Relaxed structures: PbSn2HgTe4

One point defect at a time was put into PbSn2HgTe4: Te-on-Sn antisite (site 1 of 2); Pb-on-Hg antisite. The perfect cell has 32 atoms. Its lattice was held, and the atoms relaxed.

A neutral Te-on-Sn antisite (site 1 of 2) in PbSn2HgTe4 (P2/m), 32-atom cell, relaxed in r2SCAN:
{"group": "C2/m", "cell": {"a": 15.583, "b": 8.938, "c": 14.844, "beta": 99.1}, "sites": [["Hg", "4i", 0.1251, 0.5, 0.2542], ["Hg", "4i", 0.1263, 0, 0.2488], ["Pb", "8j", 0.125, 0.2518, 0.7518], ["Sn", "2d", 0, 0.5, 0.5], ["Sn", "4f", 0.25, 0.25, 0.5], ["Sn", "4g", 0, 0.2488, 0], ["Sn", "4i", 0.2494, 0, 0.0014], ["Te", "2c", 0, 0, 0.5], ["Te", "4i", 0.0623, 0, 0.878], ["Te", "4i", 0.0656, 0.5, 0.8828], ["Te", "4i", 0.1805, 0, 0.6172], ["Te", "4i", 0.186, 0.5, 0.6201], ["Te", "8j", 0.0672, 0.2549, 0.3719], ["Te", "8j", 0.1852, 0.251, 0.1257]]}

A neutral Te-on-Sn antisite (site 1 of 2) in PbSn2HgTe4 (P2/m), 32-atom cell, relaxed in PBEsol:
{"group": "C2/m", "cell": {"a": 15.359, "b": 8.827, "c": 14.635, "beta": 99.35}, "sites": [["Hg", "4i", 0.1256, 0.5, 0.2535], ["Hg", "4i", 0.1263, 0, 0.2491], ["Pb", "8j", 0.125, 0.2518, 0.7515], ["Sn", "2d", 0, 0.5, 0.5], ["Sn", "4f", 0.25, 0.25, 0.5], ["Sn", "4g", 0, 0.2486, 0], ["Sn", "4i", 0.2493, 0, 0.001], ["Te", "2c", 0, 0, 0.5], ["Te", "4i", 0.0607, 0, 0.8768], ["Te", "4i", 0.063, 0.5, 0.8813], ["Te", "4i", 0.1843, 0, 0.6199], ["Te", "4i", 0.1879, 0.5, 0.6214], ["Te", "8j", 0.0668, 0.2529, 0.3726], ["Te", "8j", 0.1846, 0.2508, 0.1264]]}

A neutral Pb-on-Hg antisite in PbSn2HgTe4 (P2/m), 32-atom cell, relaxed in r2SCAN:
{"group": "C2/m", "cell": {"a": 15.583, "b": 8.938, "c": 14.844, "beta": 99.1}, "sites": [["Hg", "2b", 0, 0.5, 0], ["Hg", "4i", 0.2465, 0, 0.4944], ["Pb", "2a", 0, 0, 0], ["Pb", "4e", 0.25, 0.25, 0], ["Pb", "4h", 0, 0.2484, 0.5], ["Sn", "4i", 0.1237, 0.5, 0.7414], ["Sn", "4i", 0.1266, 0, 0.7511], ["Sn", "8j", 0.124, 0.251, 0.2508], ["Te", "4i", 0.0578, 0, 0.3683], ["Te", "4i", 0.0599, 0.5, 0.3709], ["Te", "4i", 0.1849, 0.5, 0.1277], ["Te", "4i", 0.1871, 0, 0.1297], ["Te", "8j", 0.0634, 0.2529, 0.869], ["Te", "8j", 0.193, 0.2478, 0.6198]]}

A neutral Pb-on-Hg antisite in PbSn2HgTe4 (P2/m), 32-atom cell, relaxed in PBEsol:
{"group": "C2/m", "cell": {"a": 15.359, "b": 8.827, "c": 14.635, "beta": 99.35}, "sites": [["Hg", "2b", 0, 0.5, 0], ["Hg", "4i", 0.2483, 0, 0.4949], ["Pb", "2a", 0, 0, 0], ["Pb", "4e", 0.25, 0.25, 0], ["Pb", "4h", 0, 0.2483, 0.5], ["Sn", "4i", 0.124, 0.5, 0.741], ["Sn", "4i", 0.1264, 0, 0.7511], ["Sn", "8j", 0.1245, 0.2511, 0.2509], ["Te", "4i", 0.0607, 0, 0.3698], ["Te", "4i", 0.0635, 0.5, 0.3735], ["Te", "4i", 0.1846, 0.5, 0.1272], ["Te", "4i", 0.1883, 0, 0.1304], ["Te", "8j", 0.0622, 0.2552, 0.8702], ["Te", "8j", 0.1923, 0.2466, 0.6203]]}
